Relaxed structures: La6ZnBi2

Films of La6ZnBi2 with (10-10) faces were cut to different thicknesses. Each has the bulk's composition, and bare surfaces. Indices refer to the conventional cell of the ordered crystal (P-62m). The in-plane lattice was held at the bulk's, and all atoms relaxed.

La6ZnBi2 (P-62m), relaxed in PBEsol:
{"group": "P-62m", "cell": {"a": 8.635, "c": 4.382}, "sites": [["Bi", "2d", "1/3", "2/3", 0.5], ["La", "3f", 0, 0.432, 0], ["La", "3g", 0, 0.759, 0.5], ["Zn", "1a", 0, 0, 0]]}

La6ZnBi2 (P-62m), relaxed in r2SCAN+D3(BJ):
{"group": "P-62m", "cell": {"a": 8.644, "c": 4.511}, "sites": [["Bi", "2d", "1/3", "2/3", 0.5], ["La", "3f", 0, 0.4367, 0], ["La", "3g", 0, 0.7662, 0.5], ["Zn", "1a", 0, 0, 0]]}

The (10-10) surface of La6ZnBi2 (P-62m), 7.5 Å film, relaxed in r2SCAN:
9
Lattice="8.7261 0 0 0 4.5315 0 0 0 19.4614" pbc="T T F"
La 2.234 0 6.719
Bi 0.001 2.266 7.267
La 5.467 2.266 7.918
Zn 4.552 0 9.731
La 8.116 0 9.731
La 2.472 2.266 9.731
La 5.467 2.266 11.544
Bi 0.001 2.266 12.194
La 2.234 0 12.743

The (10-10) surface of La6ZnBi2 (P-62m), 7.5 Å film, relaxed in PBEsol:
9
Lattice="8.6352 0 0 0 4.3816 0 0 0 19.4614" pbc="T T F"
La 2.315 0 6.827
Bi 8.63 2.191 7.231
La 5.434 2.191 7.956
Zn 4.401 0 9.731
La 8.031 0 9.731
La 2.304 2.191 9.731
La 5.434 2.191 11.505
Bi 8.63 2.191 12.23
La 2.315 0 12.634

The (10-10) surface of La6ZnBi2 (P-62m), 7.5 Å film, relaxed in r2SCAN+D3(BJ):
9
Lattice="8.6441 0 0 0 4.5107 0 0 0 19.4614" pbc="T T F"
La 2.234 0 6.706
Bi 8.643 2.255 7.248
La 5.413 2.255 7.927
Zn 4.491 0 9.731
La 8.055 0 9.731
La 2.416 2.255 9.731
La 5.413 2.255 11.534
Bi 8.643 2.255 12.214
La 2.234 0 12.755

The (10-10) surface of La6ZnBi2 (P-62m), 15.0 Å film, relaxed in r2SCAN:
18
Lattice="8.7261 0 0 0 4.5315 0 0 0 26.9397" pbc="T T F"
La 2.217 0 6.812
Bi 0.027 2.266 7.452
La 5.509 2.266 7.497
Zn 4.561 0 9.28
La 8.011 0 9.824
La 2.517 2.266 9.781
La 5.319 2.266 11.288
Bi 8.678 2.266 12.289
La 2.428 0 12.952
La 6.791 0 13.988
Bi 4.315 2.266 14.651
La 0.956 2.266 15.652
La 3.648 0 17.116
La 6.88 2.266 17.159
Zn 0.198 0 17.66
La 1.146 2.266 19.443
Bi 4.39 2.266 19.488
La 6.58 0 20.128

The (10-10) surface of La6ZnBi2 (P-62m), 15.0 Å film, relaxed in PBEsol:
18
Lattice="8.6352 0 0 0 4.3816 0 0 0 26.9397" pbc="T T F"
La 2.383 0 6.909
Bi 0.088 2.191 7.419
La 5.483 2.191 7.694
Zn 4.46 0 9.459
La 7.92 0 9.792
La 2.386 2.191 9.877
La 5.266 2.191 11.431
Bi 8.539 2.191 12.259
La 2.332 0 13.006
La 6.65 0 13.933
Bi 4.222 2.191 14.681
La 0.948 2.191 15.509
La 3.603 0 17.148
La 6.704 2.191 17.063
Zn 0.143 0 17.481
La 1.166 2.191 19.245
Bi 4.406 2.191 19.521
La 6.7 0 20.031

The (10-10) surface of La6ZnBi2 (P-62m), 15.0 Å film, relaxed in r2SCAN+D3(BJ):
18
Lattice="8.6441 0 0 0 4.5107 0 0 0 26.9397" pbc="T T F"
La 2.224 0 6.82
Bi 0.033 2.255 7.461
La 5.448 2.255 7.53
Zn 4.512 0 9.319
La 7.936 0 9.833
La 2.482 2.255 9.809
La 5.267 2.255 11.313
Bi 8.594 2.255 12.289
La 2.403 0 12.96
La 6.725 0 13.98
Bi 4.272 2.255 14.651
La 0.945 2.255 15.626
La 3.614 0 17.106
La 6.804 2.255 17.13
Zn 0.19 0 17.621
La 1.126 2.255 19.41
Bi 4.355 2.255 19.479
La 6.546 0 20.12

The (10-10) surface of La6ZnBi2 (P-62m), 22.4 Å film, relaxed in r2SCAN:
27
Lattice="8.7261 0 0 0 4.5315 0 0 0 34.418" pbc="T T F"
La 2.216 0 6.793
Bi 0.014 2.266 7.4
La 5.49 2.266 7.452
Zn 4.54 0 9.243
La 8.002 0 9.76
La 2.486 2.266 9.76
La 5.294 2.266 11.27
Bi 8.654 2.266 12.21
La 2.441 0 12.996
La 6.822 0 13.97
Bi 4.395 2.266 14.683
La 1.056 2.266 15.428
Zn 0.081 0 17.209
La 3.775 0 17.209
La 6.765 2.266 17.209
La 1.056 2.266 18.99
Bi 4.395 2.266 19.735
La 6.822 0 20.448
La 2.441 0 21.422
Bi 8.654 2.266 22.208
La 5.294 2.266 23.148
La 8.002 0 24.658
La 2.486 2.266 24.658
Zn 4.54 0 25.175
Bi 0.014 2.266 27.018
La 5.49 2.266 26.966
La 2.216 0 27.625

The (10-10) surface of La6ZnBi2 (P-62m), 22.4 Å film, relaxed in PBEsol:
27
Lattice="8.6352 0 0 0 4.3816 0 0 0 34.418" pbc="T T F"
La 2.409 0 6.926
Bi 0.11 2.191 7.419
La 5.503 2.191 7.677
Zn 4.475 0 9.444
La 7.935 0 9.782
La 2.395 2.191 9.896
La 5.262 2.191 11.431
Bi 8.531 2.191 12.245
La 2.362 0 13.052
La 6.721 0 14.023
Bi 4.298 2.191 14.717
La 1.014 2.191 15.398
Zn 0.005 0 17.209
La 3.657 0 17.209
La 6.564 2.191 17.209
La 1.014 2.191 19.02
Bi 4.298 2.191 19.701
La 6.721 0 20.395
La 2.362 0 21.367
Bi 8.531 2.191 22.173
La 5.262 2.191 22.987
La 2.395 2.191 24.522
La 7.935 0 24.636
Zn 4.475 0 24.974
La 5.503 2.191 26.741
Bi 0.11 2.191 26.999
La 2.409 0 27.492

The (10-10) surface of La6ZnBi2 (P-62m), 22.4 Å film, relaxed in r2SCAN+D3(BJ):
27
Lattice="8.6441 0 0 0 4.5107 0 0 0 34.418" pbc="T T F"
La 2.241 0 6.845
Bi 0.036 2.255 7.451
La 5.44 2.255 7.51
Zn 4.493 0 9.308
La 7.919 0 9.803
La 2.455 2.255 9.84
La 5.234 2.255 11.328
Bi 8.558 2.255 12.243
La 2.404 0 13.045
La 6.752 0 14
Bi 4.351 2.255 14.714
La 1.036 2.255 15.438
Zn 0.089 0 17.209
La 3.727 0 17.209
La 6.717 2.255 17.209
La 1.036 2.255 18.98
Bi 4.351 2.255 19.704
La 6.752 0 20.418
La 2.404 0 21.373
Bi 8.558 2.255 22.175
La 5.234 2.255 23.09
La 7.919 0 24.616
La 2.455 2.255 24.578
Zn 4.493 0 25.11
La 5.44 2.255 26.908
Bi 0.036 2.255 26.967
La 2.241 0 27.573
